Relaxed structures: InGaSeTe

Sheets with different numbers of (0001) layers were taken from layered InGaSeTe, stacked as in the bulk. Indices refer to the conventional cell of the ordered crystal (P3m1). Each sheet stands free in vacuum, and its atoms and in-plane lattice relaxed.

InGaSeTe (P3m1), relaxed in PBE+D3(BJ) (GPAW):
{"group": "P3m1", "cell": {"a": 4.051, "c": 33.121}, "sites": [["Ga", "1b", "1/3", "2/3", 0.2889], ["Ga", "1b", "1/3", "2/3", 0.7033], ["Ga", "1c", "2/3", "1/3", 0.039], ["Ga", "1c", "2/3", "1/3", 0.4654], ["In", "1b", "1/3", "2/3", 0.2099], ["In", "1b", "1/3", "2/3", 0.7821], ["In", "1c", "2/3", "1/3", 0.5444], ["In", "1c", "2/3", "1/3", 0.96], ["Se", "1a", 0, 0, 0.5825], ["Se", "1a", 0, 0, 0.9216], ["Se", "1c", "2/3", "1/3", 0.1715], ["Se", "1c", "2/3", "1/3", 0.6712], ["Te", "1a", 0, 0, 0.0781], ["Te", "1a", 0, 0, 0.4261], ["Te", "1c", "2/3", "1/3", 0.328], ["Te", "1c", "2/3", "1/3", 0.8282]]}

A sheet of InGaSeTe (P3m1), 2 layers, relaxed in PBE+D3(BJ) (GPAW):
8
Lattice="4.0475 0 0 -2.0238 3.5053 0 0 0 26.6345" pbc="T T F"
Se 2.024 1.168 6.487
In 0 2.337 7.761
Ga 0 2.337 10.379
Te 2.024 1.168 11.68
Te 0 0 14.958
Ga 2.024 1.168 16.263
In 2.024 1.168 18.88
Se 0 0 20.154

A sheet of InGaSeTe (P3m1), 3 layers, relaxed in PBE+D3(BJ) (GPAW):
12
Lattice="4.0461 0 0 -2.023 3.504 0 0 0 34.7825" pbc="T T F"
Se 2.023 1.168 6.483
In 0 2.336 7.758
Ga 0 2.336 10.375
Te 2.023 1.168 11.677
Te 0 0 14.949
Ga 2.023 1.168 16.253
In 2.023 1.168 18.868
Se 0 0 20.136
Se 2.023 1.168 23.082
Ga 0 2.336 24.151
In 0 2.336 26.764
Te 2.023 1.168 28.3
